Relaxed structures: YBiCl6

In YBiCl6, one Cl atom in 24 (site 2 of 3) was replaced by S or Se. All runs used one cell of 32 atoms, in which the atoms and the lattice relaxed.

YBiCl6 (C2), relaxed in r2SCAN+D3(BJ):
{"group": "C2", "cell": {"a": 6.934, "b": 11.975, "c": 6.361, "beta": 111.1}, "sites": [["Bi", "2a", 0, 0.3323, 0], ["Cl", "4c", 0.2246, 0.162, 0.2551], ["Cl", "4c", 0.2363, 0.9923, 0.7536], ["Cl", "4c", 0.2476, 0.3448, 0.7517], ["Y", "2a", 0, 0.9999, 0]]}

YBiCl6 (C2), relaxed in rVV10:
{"group": "C2", "cell": {"a": 6.958, "b": 12.021, "c": 6.285, "beta": 111.6}, "sites": [["Bi", "2a", 0, 0.332, 0], ["Cl", "4c", 0.2318, 0.1609, 0.2623], ["Cl", "4c", 0.2359, 0.9955, 0.7489], ["Cl", "4c", 0.2492, 0.3427, 0.7457], ["Y", "2a", 0, 0.9999, 0]]}

S substituting for Cl (site 2 of 3) in YBiCl6 (C2), 1 in 24, spin-polarized, relaxed in r2SCAN+D3(BJ):
32
Lattice="-5.7488 5.9653 5.907 -5.8007 -6.0466 5.9396 8.0639 6.0252 5.8795" pbc="T T T"
S -0.044 -0.096 4.439
Cl -3.322 1.911 4.426
Cl -0.019 4.154 4.407
Cl -3.495 -1.89 4.452
Bi -2.276 3.955 5.881
Bi 4.618 3.988 5.89
Y -5.736 5.964 5.909
Y 1.171 6.017 5.924
Y -2.38 -0.035 5.96
Cl -1.221 1.889 7.344
Cl 2.318 4.072 7.326
Cl -4.797 -4.094 7.426
Cl -1.221 -1.893 7.431
Cl -4.596 -0.105 7.391
Cl -4.557 4.115 7.39
Cl -1.059 5.882 7.352
Cl 5.922 5.873 7.406
Cl 1.267 1.915 10.324
Cl 1.009 5.855 10.321
Cl -2.09 7.945 10.254
Cl 1.15 10.146 10.304
Cl -9.349 -0.19 10.362
Cl -2.438 -0.133 10.377
Cl -5.612 1.941 10.359
Cl -2.363 4.07 10.386
Bi 2.258 3.964 11.804
Y -1.193 5.976 11.782
Bi -4.659 3.97 11.877
Cl -3.435 6.042 13.188
Cl -0.015 4.122 13.275
Cl -0.17 7.898 13.295
Cl -3.617 1.777 13.406

S substituting for Cl (site 2 of 3) in YBiCl6 (C2), 1 in 24, spin-polarized, relaxed in rVV10:
32
Lattice="-5.8014 5.9871 5.8186 -5.8359 -6.0587 5.8578 8.0753 6.0269 5.7513" pbc="T T T"
Cl -3.528 -1.93 4.347
S -0.072 -0.011 4.322
Cl -3.412 1.911 4.317
Cl -0.002 4.124 4.297
Y -2.412 -0.039 5.844
Bi -2.301 3.961 5.779
Bi 4.623 3.986 5.804
Y -5.77 5.987 5.822
Y 1.162 6.036 5.815
Cl 2.277 4.063 7.241
Cl -1.091 5.941 7.246
Cl -4.773 -4.104 7.35
Cl -1.261 -1.929 7.318
Cl -4.632 -0.067 7.31
Cl -1.221 1.874 7.258
Cl -4.612 4.106 7.315
Cl 5.966 5.899 7.342
Cl -5.715 1.899 10.118
Cl 1.19 1.888 10.116
Cl -2.383 4.06 10.15
Cl 0.976 5.911 10.124
Cl -2.171 7.964 10.051
Cl 1.123 10.138 10.098
Cl -9.415 -0.147 10.175
Cl -2.448 -0.094 10.198
Bi -4.748 3.987 11.618
Bi 2.219 3.964 11.604
Y -1.249 5.978 11.586
Cl -3.516 6.064 12.988
Cl -0.097 4.089 13.086
Cl -0.194 7.89 13.126
Cl -3.658 1.813 13.208

Se substituting for Cl (site 2 of 3) in YBiCl6 (C2), 1 in 24, spin-polarized, relaxed in r2SCAN+D3(BJ):
32
Lattice="-5.7914 5.9711 5.9221 -5.8038 -6.032 5.9726 8.0623 5.9853 5.8816" pbc="T T T"
Se 0.01 0.013 4.394
Cl -0.048 4.115 4.436
Cl -3.514 -1.853 4.463
Cl -3.372 1.908 4.475
Bi -2.312 3.958 5.907
Bi 4.607 3.957 5.915
Y 1.158 5.989 5.94
Y -2.414 -0.028 6.02
Cl 2.301 4.039 7.344
Cl -4.784 -4.067 7.399
Cl -1.229 -1.898 7.443
Cl -4.638 -0.123 7.432
Cl -1.288 1.909 7.412
Cl -4.603 4.138 7.4
Cl -1.077 5.881 7.367
Cl 5.938 5.857 7.4
Cl 1.241 1.877 10.326
Cl 0.969 5.848 10.347
Cl -2.135 7.915 10.302
Cl 1.084 10.098 10.32
Cl -9.383 -0.188 10.391
Cl -2.459 -0.175 10.415
Cl -5.624 1.917 10.392
Cl -2.386 4.042 10.436
Bi 2.229 3.938 11.797
Y -1.218 5.948 11.832
Bi -4.694 3.965 11.908
Cl -3.451 6.009 13.249
Cl -0.023 4.089 13.303
Cl -0.205 7.879 13.338
Cl -3.621 1.754 13.444
Y -3.519 5.921 17.739

Se substituting for Cl (site 2 of 3) in YBiCl6 (C2), 1 in 24, spin-polarized, relaxed in rVV10:
32
Lattice="-5.8363 5.9932 5.8296 -5.8284 -6.0465 5.8913 8.0721 5.9839 5.7618" pbc="T T T"
Se 0.004 0.083 4.291
Cl -0.034 4.086 4.33
Cl -3.529 -1.888 4.356
Cl -3.438 1.9 4.364
Bi -2.335 3.961 5.811
Bi 4.611 3.952 5.818
Y 1.148 6.004 5.838
Y -2.434 -0.036 5.916
Cl -4.757 -4.078 7.318
Cl -1.272 -1.943 7.344
Cl -4.671 -0.081 7.349
Cl -1.285 1.896 7.338
Cl 2.266 4.022 7.257
Cl -4.665 4.13 7.321
Cl -1.107 5.934 7.27
Cl 5.966 5.887 7.321
Cl 1.176 1.85 10.118
Cl 0.945 5.899 10.149
Cl -2.211 7.922 10.092
Cl 1.069 10.09 10.103
Cl -9.426 -0.148 10.205
Cl -2.469 -0.141 10.23
Cl -5.713 1.88 10.17
Cl -2.4 4.026 10.211
Bi 2.199 3.938 11.597
Y -1.263 5.949 11.637
Bi -4.766 3.974 11.678
Cl -0.09 4.059 13.119
Cl -3.515 6.038 13.059
Cl -0.215 7.877 13.16
Cl -3.637 1.77 13.258
Y -3.565 5.93 17.439
